Relaxed structures: LaTeCl

One point defect at a time was put into LaTeCl: Cl vacancy; Te vacancy; La vacancy. The perfect cell has 24 atoms. Its lattice was held, and the atoms relaxed.

LaTeCl (Pnma), relaxed in PBEsol (VASP):
{"group": "Pnma", "cell": {"a": 7.881, "b": 4.464, "c": 9.296}, "sites": [["Cl", "4c", 0.136, 0.75, 0.5603], ["La", "4c", 0.2359, 0.25, 0.3682], ["Te", "4c", 0.0369, 0.75, 0.1679]]}

A neutral Cl vacancy in LaTeCl (Pnma), 24-atom cell, spin-polarized, relaxed in PBEsol (VASP):
23
Lattice="0 -8.928 0 7.881 -4.464 0 0 4.464 9.296" pbc="T T T"
Cl 4.981 -10.032 0.563
Cl 4.981 -5.592 0.563
La 2.034 -5.576 1.241
La 2.034 -1.12 1.241
Te 7.621 -12.276 1.589
Te 7.56 -7.812 1.592
Te 3.615 -7.812 3.111
Te 3.624 -3.348 3.068
La 5.982 -10.092 3.343
La 5.982 -5.532 3.343
Cl 0.986 -5.46 4.151
Cl 0.986 -1.236 4.151
Cl 6.813 -3.348 5.175
La 2.042 -3.348 5.935
La 1.845 1.116 5.872
Te 4.354 -5.672 6.186
Te 4.354 -1.024 6.186
Te 0.281 -1.172 7.678
Te 0.281 3.404 7.678
La 5.851 -3.348 8.042
La 5.798 -7.812 8.171
Cl 2.923 -3.348 8.735
Cl 2.833 1.116 8.728

A neutral Te vacancy in LaTeCl (Pnma), 24-atom cell, spin-polarized, relaxed in PBEsol (VASP):
23
Lattice="0 -8.928 0 7.881 -4.464 0 0 4.464 9.296" pbc="T T T"
Cl 4.948 -9.991 0.652
Cl 4.948 -5.633 0.652
La 2.012 -5.532 1.195
La 2.012 -1.164 1.195
Te 7.615 -12.276 1.553
Te 7.544 -7.812 1.571
Te 3.646 -3.348 3.09
La 6.092 -10.105 3.406
La 6.092 -5.519 3.406
Cl 1.161 -5.679 4.054
Cl 1.161 -1.017 4.054
Cl 6.835 -7.812 5.142
Cl 6.817 -3.348 5.224
La 1.881 -3.348 5.881
La 1.838 1.116 5.973
Te 4.231 -5.622 6.159
Te 4.231 -1.073 6.159
Te 0.26 -1.125 7.727
Te 0.26 3.357 7.727
La 5.782 -3.348 8.049
La 5.806 -7.812 8.075
Cl 2.884 1.116 8.737
Cl 2.866 -3.348 8.783

A neutral La vacancy in LaTeCl (Pnma), 24-atom cell, spin-polarized, relaxed in PBEsol (VASP):
23
Lattice="0 -8.928 0 7.881 -4.464 0 0 4.464 9.296" pbc="T T T"
Cl 5.016 -10.046 0.571
Cl 5.016 -5.578 0.571
La 2.153 -5.535 1.285
La 2.153 -1.161 1.285
Te 7.694 -12.276 1.395
Te 7.57 -7.812 1.464
Te 3.76 -3.348 3.126
Te 3.787 -7.812 3.158
La 6.11 -10.056 3.469
La 6.11 -5.568 3.469
Cl 1.075 -5.523 4.01
Cl 1.075 -1.173 4.01
Cl 6.783 -7.812 5.22
Cl 6.888 -3.348 5.174
La 1.826 -3.348 5.841
Te 4.143 -5.57 6.15
Te 4.143 -1.126 6.15
La 5.819 -3.348 7.928
Te 0.182 -1.302 7.9
Te 0.182 3.534 7.9
La 5.542 -7.812 8.011
Cl 2.937 -3.348 8.782
Cl 2.751 1.116 8.812
